Relaxed structures: ZrGeSi4N8

One point defect at a time was put into ZrGeSi4N8: Si vacancy (4-fold site); Zr vacancy; Zr-on-Ge antisite. The perfect cell has 56 atoms. Its lattice was held, and the atoms relaxed.

A neutral Zr vacancy in ZrGeSi4N8 (C2/m), 56-atom cell, spin-polarized, relaxed in PBEsol:
{"group": "C2/m", "cell": {"a": 11.47, "b": 11.468, "c": 9.872, "beta": 124.96}, "sites": [["Ge", "4e", 0.25, 0.25, 0], ["Ge", "4i", 0.231, 0.5, 0.4934], ["N", "4i", 0.1338, 0.5, 0.251], ["N", "4i", 0.134, 0.5, 0.7578], ["N", "4i", 0.1398, 0, 0.76], ["N", "4i", 0.1429, 0, 0.2565], ["N", "8j", 0.1296, 0.3733, 0.5123], ["N", "8j", 0.1343, 0.3761, 0.0142], ["N", "8j", 0.1349, 0.2497, 0.7524], ["N", "8j", 0.1389, 0.2504, 0.2614], ["N", "8j", 0.1404, 0.127, 0.5143], ["N", "8j", 0.1429, 0.1199, 0.0157], ["Si", "4i", 0.0677, 0.5, 0.8832], ["Si", "4i", 0.0692, 0, 0.8795], ["Si", "8j", 0.0695, 0.2501, 0.3835], ["Si", "8j", 0.2327, 0.3792, 0.7386], ["Si", "8j", 0.2472, 0.3741, 0.2502], ["Zr", "2c", 0, 0, 0.5], ["Zr", "4g", 0, 0.2406, 0]]}

A neutral Zr-on-Ge antisite in ZrGeSi4N8 (C2/m), 56-atom cell, relaxed in PBEsol:
{"group": "C2/m", "cell": {"a": 11.47, "b": 11.468, "c": 9.872, "beta": 124.96}, "sites": [["Ge", "2b", 0, 0.5, 0], ["Ge", "4h", 0, 0.2519, 0.5], ["N", "4i", 0.1092, 0, 0.7385], ["N", "4i", 0.1145, 0.5, 0.742], ["N", "4i", 0.115, 0.5, 0.2481], ["N", "4i", 0.1232, 0, 0.2652], ["N", "8j", 0.1099, 0.3716, 0.9861], ["N", "8j", 0.1111, 0.3778, 0.484], ["N", "8j", 0.1119, 0.2493, 0.2403], ["N", "8j", 0.1126, 0.1236, 0.4887], ["N", "8j", 0.1137, 0.2503, 0.7456], ["N", "8j", 0.1207, 0.132, 0.985], ["Si", "4i", 0.1787, 0, 0.6164], ["Si", "4i", 0.1794, 0.5, 0.6147], ["Si", "8j", 0.0001, 0.1254, 0.746], ["Si", "8j", 0.0005, 0.3749, 0.2508], ["Si", "8j", 0.1815, 0.2505, 0.1185], ["Zr", "2a", 0, 0, 0], ["Zr", "4f", 0.25, 0.25, 0.5], ["Zr", "4i", 0.2435, 0.5, 0.0019]]}
